Computed properties of HgSnBi (I4mm)

HgSnBi was modelled from InSnBi (I4mm) by replacing In by Hg.

PBEsol: plane-wave DFT (VASP), gave the structure
HSE06: hybrid DFT (VASP), at the PBEsol geometry
MACE-MPA-0: machine-learned potential, relaxed for itself
mBEEF: meta-GGA DFT (VASP), relaxed for itself

Computing times, on virtual CPUs of a shared Intel Xeon server
Method | k-points | One run
PBEsol (VASP) | 10×10×10 | 51 s on 1 CPU
mBEEF (VASP) | 10×10×10 | 2.6 min on 1 CPU
HSE06 (VASP) | 10×10×10 | 19 min on 16 CPUs
RPA@r2SCAN (VASP) | n/a | 74 min on 16 CPUs
MACE-MPA-0 | n/a | under 1 s on 1 CPU
One run is the wall time to compute the 3-atom cell from scratch, at fixed geometry with those k-points, plus any analysis of its bands, orbitals and charges, which differs between methods. HSE06 (VASP) takes its exact exchange from every second k-point along each axis. The RPA's time for a cell covers about twenty starts of its program, on the primitive cell and several k-meshes, which count as one run.

The Fermi velocity is from interpolated bands, which at times puts it 10 to 20% too low. HSE06 tends to make a metal's bands too wide and its moments too large, so a GGA is often nearer to measurement. mBEEF is a meta-GGA that was fitted to molecules, solids and adsorption together. The density of states is a broadened average over interpolated bands, and can be 20% or more from the value at the Fermi level itself.

The crystal is tetragonal (I4mm). Its primitive cell in fractional coordinates:
a, b, c = 3.471, 3.471, 7.093 Å; α, β, γ = 104.16°, 104.16°, 90°
Hg 0.0005 0.0005 0.0011
Sn 0.6524 0.6524 0.3048
Bi 0.3311 0.3311 0.6623

At 0 K, PBEsol finds a vibration that is very soft or unstable, though local-orbital PBEsol in the program SIESTA finds no imaginary vibration at the zone centre. In PBEsol it is unstable against its elements. The RPA's numerical error is about 5 meV per atom in a crystal with a clear gap and 15 in one without, or at times three times that, so it doesn't resolve smaller differences. In RPA@r2SCAN (VASP), at the PBEsol geometry and so with some strain energy, this crystal's formation energy from the elements is 0.122 eV/atom.

Formation energy (eV/atom): PBEsol gives 0.035, MACE-MPA-0 gives 0.060, mBEEF gives 0.154
Volume per atom (Å³): PBEsol gives 26.72, MACE-MPA-0 gives 29.30, mBEEF gives 27.46
Density of states at E_F (states/eV per atom): PBEsol gives 0.47, HSE06 gives 0.40, mBEEF gives 0.49
Highest phonon at Γ (cm⁻¹): PBEsol gives 88, MACE-MPA-0 gives 68
Mean Fermi velocity (10⁵ m/s): PBEsol gives 10.5, HSE06 gives 12.3, mBEEF gives 10.0

It has no band gap in PBEsol. It has none in HSE06 either. r2SCAN in the program GPAW has no result, as its relaxation didn't settle in 14 steps. r2SCAN in the program VASP has no result, as its relaxation didn't settle in 14 steps.